Crystal record: FePt2In (P4/mmm)

This crystal was derived from FePt2Zn (P4/mmm) by replacing Zn by In.

The geometry is from r2SCAN (our DFT code, 500 eV cutoff) under symmetry constraints. Values from the hybrid HSE06 (our DFT code) and PBEsol (our DFT code) follow a separate relaxation.

Computing times, on virtual CPUs of a shared AMD EPYC server
Method | k-points | One run
r2SCAN (our DFT code) | 14×14×6 | 71 s on 1 CPU
PBEsol (our DFT code) | 14×14×6 | 43 s on 1 CPU
r2SCAN+rVV10 (our DFT code) | 14×14×6 | 59 s on 2 CPUs
HISS (our DFT code) | 11×11×5 | 43 s on 8 CPUs
HSE06 (our DFT code) | 11×11×5 | 43 s on 8 CPUs
RPA@PBEsol (VASP) | n/a | not given
PBEsol+DMFT (w2dynamics) | 20×20×8 | not given
One run is the wall time to compute the 4-atom cell from scratch, at fixed geometry with those k-points, plus any analysis of its bands, orbitals and charges, which differs between methods. The RPA's time for a cell covers about twenty starts of its program, on the primitive cell and several k-meshes, which count as one run. DMFT's k-points and times are for primitive cells, which can have fewer atoms, and one run covers its bands and all the iterations of its loop.

r2SCAN tends to overstate a metal's moments. HSE06 tends to make a metal's bands too wide and its moments too large, so a GGA is often nearer to measurement. The density of states is a broadened average over interpolated bands, and can be 20% or more from the value at the Fermi level itself. Bulk FePt2In was computed with parallel spins. At its relaxed geometry under PBEsol, the lower of two antiparallel starts ends about 20 meV per magnetic atom lower, so the moment, gap and stability given are not the ground state's.

Formation energy (eV/atom): r2SCAN gives −0.346, HSE06 gives −0.520, PBEsol gives −0.246
Spin moment per atom (μB): r2SCAN gives 0.92, HSE06 gives 0.92, PBEsol gives 0.83
Volume per atom (Å³): r2SCAN gives 15.70, HSE06 gives 16.00, PBEsol gives 15.29
Bulk modulus (GPa): PBEsol gives 193
Density of states at E_F (states/eV per atom): r2SCAN gives 0.67, HSE06 gives 0.24, PBEsol gives 0.68
Shear modulus (GPa): PBEsol gives 56

It has no band gap in r2SCAN, and the states at the Fermi level are mainly Fe d and Pt d. It has none in HISS or HSE06 either. The machine-learned potential PET-OMat-S disagrees on the shear modulus, giving 37 GPa. Dynamical mean-field theory (PBEsol+DMFT in w2dynamics; U = 6.6 eV and J = 0.82 eV on Fe d) describes the paramagnet at 600 K. Such results depend on U and J. The paramagnet is a metal whose carriers scatter strongly off the large moments of Fe, so no mass enhancement is given. It has unscreened d moments of up to 2.8 μB.

At 0 K, r2SCAN finds no imaginary vibration at the zone centre. The RPA's numerical error is about 5 meV per atom in a crystal with a clear gap and 15 in one without (40 in a magnetic metal), or at times three times that, so it doesn't resolve smaller differences. Its formation energies count from magnetic elements whose own energies can be 0.1 to 0.2 eV per atom off. In RPA@PBEsol (VASP), at the r2SCAN geometry and so with some strain energy, this crystal's formation energy from the elements is −0.384 eV/atom.

data_FePt2In
_symmetry_space_group_name_H-M 'P4/mmm'
_symmetry_Int_Tables_number 123
_cell_length_a 2.89
_cell_length_b 2.89
_cell_length_c 7.517
_cell_angle_alpha 90
_cell_angle_beta 90
_cell_angle_gamma 90
loop_
_atom_site_label
_atom_site_fract_x
_atom_site_fract_y
_atom_site_fract_z
Fe1 0 0 0
In1 0 0 0.5
Pt1 0.5 0.5 0.2301